Crystal record: V3Cr (P4/mmm)

This crystal was derived from Ta3Cr (P4/mmm) by replacing Ta by V.

We optimised the atoms and lattice with plane-wave r2SCAN in our DFT code, keeping the symmetry. We then ran RPA@r2SCAN (VASP) on the result. For comparison we relaxed it with the hybrid HSE06 (our DFT code) and PBEsol (our DFT code).

Computing times, on virtual CPUs of a shared AMD EPYC server
Method | k-points | One run
r2SCAN (our DFT code) | 13×13×6 | 33 s on 1 CPU
r2SCAN (VASP) | 13×13×6 | not given
PBEsol (our DFT code) | 13×13×6 | 21 s on 1 CPU
r2SCAN+SOC (VASP) | 13×13×6 | not given
r2SCAN (our DFT code, second run) | 13×13×6 | 21 s on 1 CPU
HSE06 (our DFT code) | 11×11×5 | 45 s on 2 CPUs
HISS (our DFT code) | 11×11×5 | 49 s on 2 CPUs
RPA@r2SCAN (VASP) | n/a | not given
One run is the wall time to compute the 4-atom cell from scratch, at fixed geometry with those k-points, plus any analysis of its bands, orbitals and charges, which differs between methods. The RPA's time for a cell covers about twenty starts of its program, on the primitive cell and several k-meshes, which count as one run.

The properties listed below are for a state with no moment on Cr. The RPA's numerical error is about 5 meV per atom in a crystal with a clear gap and 15 in one without, or at times three times that, so it doesn't resolve smaller differences. Its formation energies count from magnetic elements whose own energies can be 0.1 to 0.2 eV per atom off. The Fermi velocity is from interpolated bands, which at times puts it 10 to 20% too low. HSE06 tends to make a metal's bands too wide and its moments too large, so a GGA is often nearer to measurement. The density of states is a broadened average over interpolated bands, and can be 20% or more from the value at the Fermi level itself.

The crystal is tetragonal (P4/mmm). Its primitive cell in POSCAR format:
V3Cr
1.0
0 0 2.9265
-2.9265 0 0
0 -5.9362 0
Cr V
1 3
Direct
0 0 0.5
0 0 0
0.5 0.5 0.2601
0.5 0.5 0.7399

At 0 K, r2SCAN finds no imaginary vibration at the zone centre, though HSE06 finds it unstable against strain. In r2SCAN it is unstable against its elements.

Property | Method and value
Formation energy (eV/atom) | r2SCAN gives 0.028, HSE06 gives 0.206, PBEsol gives −0.040, RPA@r2SCAN gives −0.021
Volume per atom (Å³) | r2SCAN gives 12.71, HSE06 gives 12.52, PBEsol gives 12.42
Bulk modulus (GPa) | PBEsol gives 215
Density of states at E_F (states/eV per atom) | r2SCAN gives 1.41, HSE06 gives 1.03, PBEsol gives 1.41
Highest phonon at Γ (cm⁻¹) | r2SCAN gives 302, HSE06 gives 320, PBEsol gives 303
Mean Fermi velocity (10⁵ m/s) | r2SCAN gives 3.7, HSE06 gives 4.5, PBEsol gives 3.8

It has no band gap in r2SCAN, and the states at the Fermi level are mainly V d and Cr d. It has none in HSE06 or HISS either.